Computed properties of TiRu5CoAl5 (I-4m2)

This crystal was derived from NbRu5NiAl5 (I-4m2; itself made from RuAl by substitution) by replacing Ni by Co, then replacing Nb by Ti.

r2SCAN: meta-GGA DFT (our DFT code), gave the structure
HSE06: hybrid DFT (our DFT code), at the r2SCAN geometry
PBEsol: plane-wave DFT (our DFT code), relaxed for itself
PET-OMat-S: machine-learned potential, relaxed for itself

Computing times, on virtual CPUs of a shared AMD EPYC server
Method | k-points | One run
r2SCAN (our DFT code) | 7×7×7 | 1.9 min on 1 CPU
r2SCAN (VASP) | 7×7×7 | not given
PBEsol (our DFT code) | 7×7×7 | 63 s on 1 CPU
OFR2 (VASP) | 7×7×7 | not given
rSCAN (VASP) | 7×7×7 | not given
HSE06 (our DFT code) | 7×7×7 | 3.8 min on 8 CPUs
PET-OMat-S | n/a | under 1 s on 1 CPU
One run is the wall time to compute the 12-atom cell from scratch, at fixed geometry with those k-points, plus any analysis of its bands, orbitals and charges, which differs between methods.

The properties listed below are for a state with no moment on Co. HSE06 tends to make a metal's bands too wide and its moments too large, so a GGA is often nearer to measurement. The density of states is a broadened average over interpolated bands, and can be 20% or more from the value at the Fermi level itself.

Property | r2SCAN | HSE06 | PBEsol | PET-OMat-S
Formation energy (eV/atom) | −0.736 | n/a | −0.672 | −0.668
Volume per atom (Å³) | 13.17 | n/a | 13.06 | 13.47
Bulk modulus (GPa) | n/a | n/a | n/a | 193
Density of states within 0.4 eV of E_F (states/eV per atom) | 0.63 | 0.43 | 0.69 | n/a
Highest phonon at Γ (cm⁻¹) | n/a | n/a | 368 | 344

It has no band gap in r2SCAN, and the states at the Fermi level are mainly Ru d. It has none in HSE06 either.

At 0 K, PBEsol finds no imaginary vibration at the zone centre.

The crystal is tetragonal (I-4m2). Its primitive cell in POSCAR format:
TiRu5CoAl5
1.0
0 -4.208 0
-4.208 0 0
2.104 -2.104 -8.9237
Al Co Ti Ru
5 1 1 5
Direct
0 0 0
0.6696 0.3304 0.6607
0.8306 0.1694 0.3389
0.1694 0.8306 0.6611
0.3304 0.6696 0.3393
0.25 0.25 0.5
0.5 0.5 0
0.5858 0.9142 0.8284
0.0868 0.4132 0.8263
0.4132 0.0868 0.1737
0.75 0.75 0.5
0.9142 0.5858 0.1716